Crystal record: Y4Se3 (R-3m)

This crystal was modelled from Bi4Se3 (R-3m) by replacing Bi by Y.

Method
Structure relaxed by PBEsol in the program VASP. Relaxed separately: the machine-learned potential PET-OMat-S.

Computing times, on virtual CPUs of a shared server
Method | k-points | One run
PBEsol (VASP) | 9×9×9 | 5.9 min on 1 CPU
PET-OMat-S | n/a | under 1 s on 1 CPU
One run is the wall time to compute the 7-atom cell from scratch, at fixed geometry with those k-points, plus any analysis of its bands, orbitals and charges, which differs between methods.

The density of states is a broadened average over interpolated bands, and can be 20% or more from the value at the Fermi level itself.

Structure
The crystal is trigonal (R-3m). Its primitive cell in JSON:
{"lattice_angstrom": [[0.6276, -3.3464, -1.9657], [0.0, 0.0, -3.9314], [12.5687, 3.5118, -1.9657]], "species": ["Se", "Se", "Se", "Y", "Y", "Y", "Y"], "fractional": [[0.0, 0.0, 0.0], [0.4206, 0.1588, 0.2618], [0.5794, 0.8412, 0.7382], [0.2884, 0.4232, 0.8652], [0.7116, 0.5768, 0.1348], [0.1307, 0.7387, 0.392], [0.8693, 0.2613, 0.608]]}

Stability
At 0 K, PET-OMat-S finds no imaginary vibration in a supercell of 28 atoms.

Properties
Property | Method and value
Formation energy (eV/atom) | PBEsol gives −1.582, PET-OMat-S gives −1.523
Volume per atom (Å³) | PBEsol gives 24.86, PET-OMat-S gives 25.87
Bulk modulus (GPa) | PET-OMat-S gives 65
Density of states at E_F (states/eV per atom) | PBEsol gives 0.56

It has no band gap in PBEsol, and the states at the Fermi level are mainly Y d.